Relaxed structures: MoSi2

Shear strain was applied to MoSi2 between [1-100] and [0001]. The strain is the decrease of the right angle between them, in hundredths of a radian. Only the atoms relaxed in the strained cells.

MoSi2 (P6222), +1.8% shear strain between [1-100] and [0001], relaxed in r2SCAN (our DFT code):
{"group": "C2", "cell": {"a": 7.94, "b": 4.584, "c": 6.577, "beta": 91.03}, "sites": [["Mo", "2a", 0, 0.5002, 0], ["Mo", "4c", 0.25, 0.2502, 0.6667], ["Si", "4c", 0.081, 0.2448, 0.3334], ["Si", "4c", 0.0829, 0.7532, 0.6667], ["Si", "4c", 0.1639, 0.0017, 0.0001]]}

MoSi2 (P6222), +1.8% shear strain between [1-100] and [0001], relaxed in PBEsol (our DFT code):
{"group": "C2", "cell": {"a": 7.923, "b": 4.574, "c": 6.567, "beta": 91.03}, "sites": [["Mo", "2a", 0, 0.5003, 0], ["Mo", "4c", 0.25, 0.7502, 0.3333], ["Si", "4c", 0.0812, 0.2452, 0.3334], ["Si", "4c", 0.0831, 0.7527, 0.6667], ["Si", "4c", 0.1642, 0.0018, 0.0001]]}

MoSi2 (P6222), +1.8% shear strain between [1-100] and [0001], relaxed in AM05 (VASP):
{"group": "C2", "cell": {"a": 7.902, "b": 4.562, "c": 6.557, "beta": 91.03}, "sites": [["Mo", "2a", 0, 0.5004, 0], ["Mo", "4c", 0.2499, 0.7501, 0.3333], ["Si", "4c", 0.0811, 0.2451, 0.3334], ["Si", "4c", 0.0831, 0.7527, 0.6667], ["Si", "4c", 0.1641, 0.0019, 0.0001]]}

MoSi2 (P6222), +1.8% shear strain between [1-100] and [0001], relaxed in r2SCAN+D3(BJ) (our DFT code):
{"group": "C2", "cell": {"a": 7.898, "b": 4.559, "c": 6.549, "beta": 91.03}, "sites": [["Mo", "2a", 0, 0.5003, 0], ["Mo", "4c", 0.25, 0.7502, 0.3333], ["Si", "4c", 0.081, 0.2447, 0.3334], ["Si", "4c", 0.0829, 0.7532, 0.6667], ["Si", "4c", 0.1638, 0.0018, 0.0001]]}

MoSi2 (P6222), +1.8% shear strain between [1-100] and [0001], relaxed in HSE06 (our DFT code):
{"group": "C2", "cell": {"a": 7.919, "b": 4.572, "c": 6.549, "beta": 91.03}, "sites": [["Mo", "2a", 0, 0.5, 0], ["Mo", "4c", 0.2499, 0.2503, 0.6667], ["Si", "4c", 0.081, 0.2447, 0.3334], ["Si", "4c", 0.0828, 0.7533, 0.6667], ["Si", "4c", 0.1638, 0.0017, 0.0001]]}

MoSi2 (P6222), +3.6% shear strain between [1-100] and [0001], relaxed in r2SCAN (our DFT code):
{"group": "C2", "cell": {"a": 7.941, "b": 4.584, "c": 6.578, "beta": 92.06}, "sites": [["Mo", "2a", 0, 0.5003, 0], ["Mo", "4c", 0.25, 0.2504, 0.6668], ["Si", "4c", 0.0801, 0.2438, 0.3334], ["Si", "4c", 0.0838, 0.7522, 0.6668], ["Si", "4c", 0.1639, 0.0035, 0.0002]]}

MoSi2 (P6222), +3.6% shear strain between [1-100] and [0001], relaxed in PBEsol (our DFT code):
{"group": "C2", "cell": {"a": 7.924, "b": 4.574, "c": 6.568, "beta": 92.06}, "sites": [["Mo", "2a", 0, 0.5007, 0], ["Mo", "4c", 0.2499, 0.7502, 0.3333], ["Si", "4c", 0.0802, 0.2441, 0.3334], ["Si", "4c", 0.0841, 0.7516, 0.6668], ["Si", "4c", 0.1642, 0.0037, 0.0002]]}

MoSi2 (P6222), +3.6% shear strain between [1-100] and [0001], relaxed in AM05 (VASP):
{"group": "C2", "cell": {"a": 7.903, "b": 4.562, "c": 6.558, "beta": 92.06}, "sites": [["Mo", "2a", 0, 0.5009, 0], ["Mo", "4c", 0.2498, 0.7501, 0.3333], ["Si", "4c", 0.0801, 0.244, 0.3334], ["Si", "4c", 0.0841, 0.7516, 0.6668], ["Si", "4c", 0.1641, 0.0039, 0.0002]]}

MoSi2 (P6222), +3.6% shear strain between [1-100] and [0001], relaxed in r2SCAN+D3(BJ) (our DFT code):
{"group": "C2", "cell": {"a": 7.898, "b": 4.559, "c": 6.549, "beta": 92.06}, "sites": [["Mo", "2a", 0, 0.5005, 0], ["Mo", "4c", 0.2499, 0.7504, 0.3332], ["Si", "4c", 0.08, 0.2436, 0.3334], ["Si", "4c", 0.0838, 0.7521, 0.6668], ["Si", "4c", 0.1639, 0.0036, 0.0001]]}

MoSi2 (P6222), +3.6% shear strain between [1-100] and [0001], relaxed in HSE06 (our DFT code):
{"group": "C2", "cell": {"a": 7.92, "b": 4.572, "c": 6.55, "beta": 92.06}, "sites": [["Mo", "2a", 0, 0.5001, 0], ["Mo", "4c", 0.2498, 0.2506, 0.6668], ["Si", "4c", 0.0801, 0.2438, 0.3334], ["Si", "4c", 0.0837, 0.7522, 0.6668], ["Si", "4c", 0.1638, 0.0034, 0.0002]]}

MoSi2 (P6222), +5.4% shear strain between [1-100] and [0001], relaxed in r2SCAN (our DFT code):
{"group": "C2", "cell": {"a": 7.943, "b": 4.584, "c": 6.579, "beta": 93.09}, "sites": [["Mo", "2a", 0, 0.5005, 0], ["Mo", "4c", 0.25, 0.2506, 0.6669], ["Si", "4c", 0.0792, 0.2428, 0.3334], ["Si", "4c", 0.0847, 0.7511, 0.6669], ["Si", "4c", 0.1639, 0.0052, 0.0002]]}

MoSi2 (P6222), +5.4% shear strain between [1-100] and [0001], relaxed in PBEsol (our DFT code):
{"group": "C2", "cell": {"a": 7.926, "b": 4.574, "c": 6.569, "beta": 93.09}, "sites": [["Mo", "2a", 0, 0.5012, 0], ["Mo", "4c", 0.2497, 0.7503, 0.3332], ["Si", "4c", 0.0793, 0.2431, 0.3334], ["Si", "4c", 0.0851, 0.7505, 0.6669], ["Si", "4c", 0.1642, 0.0055, 0.0003]]}

MoSi2 (P6222), +5.4% shear strain between [1-100] and [0001], relaxed in AM05 (VASP):
{"group": "C2", "cell": {"a": 7.904, "b": 4.562, "c": 6.559, "beta": 93.09}, "sites": [["Mo", "2a", 0, 0.5014, 0], ["Mo", "4c", 0.2496, 0.7501, 0.3332], ["Si", "4c", 0.0791, 0.2429, 0.3334], ["Si", "4c", 0.0852, 0.7504, 0.6669], ["Si", "4c", 0.1642, 0.0058, 0.0003]]}

MoSi2 (P6222), +5.4% shear strain between [1-100] and [0001], relaxed in r2SCAN+D3(BJ) (our DFT code):
{"group": "C2", "cell": {"a": 7.9, "b": 4.559, "c": 6.551, "beta": 93.09}, "sites": [["Mo", "2a", 0, 0.5007, 0], ["Mo", "4c", 0.2499, 0.7505, 0.3331], ["Si", "4c", 0.0791, 0.2426, 0.3333], ["Si", "4c", 0.0848, 0.751, 0.6668], ["Si", "4c", 0.1639, 0.0054, 0.0001]]}

MoSi2 (P6222), +5.4% shear strain between [1-100] and [0001], relaxed in HSE06 (our DFT code):
{"group": "C2", "cell": {"a": 7.922, "b": 4.572, "c": 6.551, "beta": 93.09}, "sites": [["Mo", "2a", 0, 0.5002, 0], ["Mo", "4c", 0.2498, 0.2508, 0.6669], ["Si", "4c", 0.0792, 0.2428, 0.3334], ["Si", "4c", 0.0847, 0.7512, 0.6669], ["Si", "4c", 0.1639, 0.0051, 0.0003]]}

MoSi2 (P6222), +5.4% shear strain between [1-100] and [0001], relaxed in LDA (CP2K):
{"group": "C2", "cell": {"a": 7.884, "b": 4.55, "c": 6.534, "beta": 93.09}, "sites": [["Mo", "2a", 0, 0.5008, 0], ["Mo", "4c", 0.2499, 0.7505, 0.3332], ["Si", "4c", 0.0795, 0.2431, 0.3334], ["Si", "4c", 0.0848, 0.7509, 0.6669], ["Si", "4c", 0.1641, 0.0051, 0.0002]]}
